Tetragonal SrCaHfZrO6 from first principles

SrCaHfZrO6 was modelled from SrCaHf2O6 (I-42m; itself made from SrTiO3 by substitution) by replacing 50% of the Hf by Zr in an ordered pattern.

Method
PBE: plane-wave DFT (VASP), gave the structure
PBE0@PBE: hybrid DFT (GPAW), at the PBE geometry
MACE-MPA-0: machine-learned potential, relaxed for itself
r2SCAN+rVV10: meta-GGA DFT (VASP), at the PBE geometry

Computing times, on virtual CPUs of a shared server
Method | k-points | One run
PBE (VASP) | 6×6×6 | not given
r2SCAN+rVV10 (VASP) | 6×6×6 | not given
PBE0@PBE (GPAW) | 4×4×4 | 8.3 min on 8 CPUs
MACE-MPA-0 | n/a | under 1 s on 1 CPU
One run is the wall time to compute the 10-atom cell from scratch, at fixed geometry with those k-points, plus any analysis of its bands, orbitals and charges, which differs between methods.

A machine-learned potential finds that this structure, once disturbed, distorts and gains at least 26 meV per atom.

Structure
The crystal is tetragonal (I-4). Its primitive cell in extended XYZ format, in Å:
10
Lattice="-2.8646 2.8646 4.159 2.8646 -2.8646 4.159 2.8646 2.8646 -4.159" pbc="T T T"
O 1.816 1.801 2.18
O 1.063 -1.049 1.979
O 1.801 3.913 -2.18
O 1.049 1.063 6.339
O 2.865 0 4.15
O 2.865 0 0.009
Ca 0 0 0
Sr 0 0 4.159
Zr 0 2.865 2.079
Hf 2.865 0 2.079

Ca has 8 O at 2.48 to 2.86 Å.

Stability
At 0 K, MACE-MPA-0 finds it unstable, with imaginary vibration at the zone centre (down to 131i cm⁻¹).

Properties
Property | Method and value
Band gap (eV) | PBE gives 3.95, PBE0@PBE gives 6.52, r2SCAN+rVV10 gives 4.46
Formation energy (eV/atom) | PBE gives −3.334, MACE-MPA-0 gives −3.448
Volume per atom (Å³) | PBE gives 13.65, MACE-MPA-0 gives 13.78
Harmonic-mean electron mass (m_e) | PBE gives 0.874
Harmonic-mean hole mass (m_e) | PBE gives 1.07

In PBE the gap is direct; the valence edge is mainly O p; the conduction edge is mainly Zr d and Hf d.